Relaxed structures: As2Se3

One point defect at a time was put into a sheet of As2Se3: Se-on-As antisite (6-fold site); Se vacancy (site 1 of 3); Se vacancy (site 2 of 3). The perfect cell has 30 atoms. Its lattice was held, and the atoms relaxed.

A neutral Se-on-As antisite (6-fold site) in a sheet of As2Se3, 30-atom cell, relaxed in PBE:
30
Lattice="9.7213 0 0 0 11.3223 0 0 0 18.7935" pbc="T T F"
Se 7.028 3.772 6.52
Se 7.028 7.55 6.52
Se 7.031 0 6.565
As 5.726 1.901 7.657
As 5.76 5.661 7.652
As 5.726 9.422 7.657
Se 0.498 1.978 7.767
Se 0.489 5.661 7.759
Se 0.498 9.344 7.767
As 8.718 3.796 8.793
As 8.718 7.526 8.793
Se 8.683 0 8.88
Se 3.535 0 8.957
Se 3.533 3.772 8.983
Se 3.533 7.55 8.983
Se 6.852 1.921 9.801
Se 6.843 5.661 9.819
Se 6.852 9.401 9.801
As 1.781 1.938 9.987
As 1.773 5.661 10.043
As 1.781 9.384 9.987
Se 0.185 0 10.995
As 4.692 0 11.105
Se 0.264 3.777 11.051
As 4.731 3.754 11.117
Se 0.264 7.545 11.051
As 4.731 7.568 11.117
Se 3.459 5.661 12.246
Se 3.444 1.868 12.264
Se 3.444 9.455 12.264

A neutral Se vacancy (site 1 of 3) in a sheet of As2Se3, 30-atom cell, relaxed in PBE:
29
Lattice="9.7213 0 0 0 11.3223 0 0 0 18.7935" pbc="T T F"
Se 7.121 0.003 6.253
Se 7.123 3.758 6.554
Se 6.777 7.448 6.585
Se 0.431 1.974 7.551
As 6.194 1.74 7.651
Se 0.408 5.633 7.833
As 5.564 5.6 7.824
As 5.467 9.189 7.773
Se 0.521 9.312 7.856
As 8.41 0.347 8.326
As 8.717 3.749 8.574
Se 3.797 7.556 8.947
As 8.668 7.58 8.889
Se 3.376 11.287 9.007
Se 3.559 3.76 9.076
Se 6.787 9.529 9.777
Se 6.802 5.552 9.892
As 1.622 9.616 10.056
As 1.695 1.88 10.198
As 1.664 5.597 10.193
As 4.676 0.049 11.083
Se 0.207 0.062 11.102
Se 0.094 7.475 11.127
As 5.007 7.63 11.089
Se 0.303 3.807 11.196
As 4.688 3.838 11.184
Se 3.263 1.873 12.267
Se 3.558 5.773 12.275
Se 3.75 9.498 12.322

A neutral Se vacancy (site 2 of 3) in a sheet of As2Se3, 30-atom cell, relaxed in PBE:
29
Lattice="9.7213 0 0 0 11.3223 0 0 0 18.7935" pbc="T T F"
Se 6.983 3.71 6.583
Se 6.983 7.612 6.583
Se 0.46 1.906 7.746
Se 0.468 5.661 7.738
As 5.751 5.661 7.694
Se 0.46 9.416 7.746
As 5.767 1.872 7.765
As 5.767 9.45 7.765
As 8.61 0 8.765
As 8.701 3.767 8.783
As 8.701 7.555 8.783
Se 3.581 3.76 8.938
Se 3.581 7.563 8.938
Se 3.571 0 8.987
Se 6.867 5.661 9.834
Se 6.911 1.885 9.865
Se 6.911 9.437 9.865
As 1.767 1.902 9.971
As 1.778 5.661 9.959
As 1.767 9.42 9.971
Se 0.2 0 10.93
Se 0.299 3.77 11.029
Se 0.299 7.552 11.029
As 4.685 0 11.142
As 4.719 3.765 11.104
As 4.719 7.558 11.104
Se 3.487 5.661 12.239
Se 3.413 1.895 12.257
Se 3.413 9.427 12.257
